Na2Sb2TeSe3 (P1)

Na2Sb2TeSe3 was built from Rb2Sb2SSe3 (P1) by replacing S by Te, then replacing Rb by Na.

VASP relaxed the cell in HSE06, with PBE PAW potentials (Na_pv, Se, Sb_GW, Te_GW), a 450 eV cutoff, Gaussian smearing of 0.02 eV, 25% exact exchange screened at 0.2 1/Å, and energies, forces and stresses corrected to twice the k-points along each axis by r2SCAN's change. A copy was also relaxed with r2SCAN (VASP) and the machine-learned potential PET-OMat-S+D3(BJ).

Computing times, on virtual CPUs of a shared Intel Xeon server
Method | k-points | One run
HSE06 (VASP) | 3×3×3 | 6.1 min on 8 CPUs
r2SCAN (VASP) | 4×4×4 | 4.8 min on 1 CPU
SCAN (VASP) | 4×4×4 | 6.6 min on 1 CPU
HLE17 (VASP) | 4×4×4 | 6.7 min on 1 CPU
B3LYP (VASP) | 2×2×2 | 2.5 min on 2 CPUs
PET-OMat-S+D3(BJ) | n/a | under 1 s on 1 CPU
One run is the wall time to compute the 8-atom cell from scratch, at fixed geometry with those k-points, plus any analysis of its bands, orbitals and charges, which differs between methods. Semilocal runs correct the energies, forces and stresses of HSE06 (VASP) for a coarse k-mesh, and a single run's time leaves them out.

Spin-orbit coupling is left out of the properties listed below, though the crystal holds Sb and Te. The HSE06 k-mesh is coarse, which can put its gap about 0.05 eV off.

The crystal is triclinic (P1). Its primitive cell in extended XYZ format, in Å:
8
Lattice="6.2613 0.2897 -0.257 -0.3502 6.033 -0.2524 -2.5128 -2.7849 6.3304" pbc="T T T"
Te 2.823 5.86 -0.291
Se 0.75 0.103 3.186
Se 3.431 2.936 2.643
Se 3.423 0.421 5.908
Na -0.296 5.946 -0.236
Na 0.284 3.078 2.758
Sb 3.399 3.048 -0.184
Sb 3.286 0.335 2.906

Band gap (eV): HSE06 gives 1.19, r2SCAN gives 0.97
Formation energy (eV/atom): HSE06 gives −0.651, r2SCAN gives −0.692, PET-OMat-S+D3(BJ) gives −0.595
Volume per atom (Å³): HSE06 gives 28.93, r2SCAN gives 28.97, PET-OMat-S+D3(BJ) gives 27.15
Bulk modulus (GPa): PET-OMat-S+D3(BJ) gives 25

The hybrid B3LYP in the program VASP disagrees on the band gap, giving 1.84 eV. PBEsol in the program VASP disagrees on the band gap, giving 0.49 eV.

At 0 K, PET-OMat-S+D3(BJ) finds no imaginary vibration in a supercell of 64 atoms.